Relaxed structures: TiIrO4

Films of TiIrO4 with (100) faces were cut to different thicknesses. Each has the bulk's composition, and bare surfaces. Indices refer to the conventional cell of the ordered crystal (Cmmm). On the tetragonal axes of the simpler crystal in which Ti and Ir aren't told apart, (100) is of the type {110}. The in-plane lattice was held at the bulk's, and all atoms relaxed.

The (100) surface of TiIrO4 (Cmmm), 6.4 Å film, relaxed in LDA:
12
Lattice="3.037 0 0 0 6.3827 0 0 0 18.6299" pbc="T T F"
O 1.518 3.191 6.499
Ti 0 3.191 7.512
O 0 1.216 7.719
O 0 5.167 7.719
Ir 1.518 0 7.861
O 1.518 3.191 8.909
O 1.518 0 9.721
Ir 1.518 3.191 10.769
O 0 1.976 10.911
O 0 4.407 10.911
Ti 0 0 11.118
O 1.518 0 12.13

The (100) surface of TiIrO4 (Cmmm), 9.5 Å film, relaxed in LDA:
18
Lattice="3.037 0 0 0 6.3827 0 0 0 21.806" pbc="T T F"
O 1.518 3.191 6.55
Ti 0 3.191 7.57
O 0 1.206 7.672
O 0 5.177 7.672
Ir 1.518 0 7.773
O 1.518 3.191 8.986
O 1.518 0 9.672
Ti 0 0 10.903
O 0 1.951 10.903
Ir 1.518 3.191 10.903
O 0 4.432 10.903
O 1.518 0 12.134
O 1.518 3.191 12.82
Ir 1.518 0 14.033
O 0 1.206 14.134
O 0 5.177 14.134
Ti 0 3.191 14.236
O 1.518 3.191 15.256

The (100) surface of TiIrO4 (Cmmm), 12.7 Å film, relaxed in LDA:
24
Lattice="3.037 0 0 0 6.3827 0 0 0 24.9822" pbc="T T F"
O 1.518 3.191 6.516
Ti 0 3.191 7.536
O 0 1.207 7.688
O 0 5.175 7.688
Ir 1.518 0 7.816
O 1.518 3.191 8.938
O 1.518 0 9.692
Ir 1.518 3.191 10.83
O 0 1.95 10.875
O 0 4.432 10.875
Ti 0 0 10.989
O 1.518 0 12.146
O 1.518 3.191 12.837
Ti 0 3.191 13.994
O 0 1.241 14.107
O 0 5.142 14.107
Ir 1.518 0 14.152
O 1.518 3.191 15.29
O 1.518 0 16.044
Ir 1.518 3.191 17.166
O 0 1.984 17.294
O 0 4.399 17.294
Ti 0 0 17.446
O 1.518 0 18.466
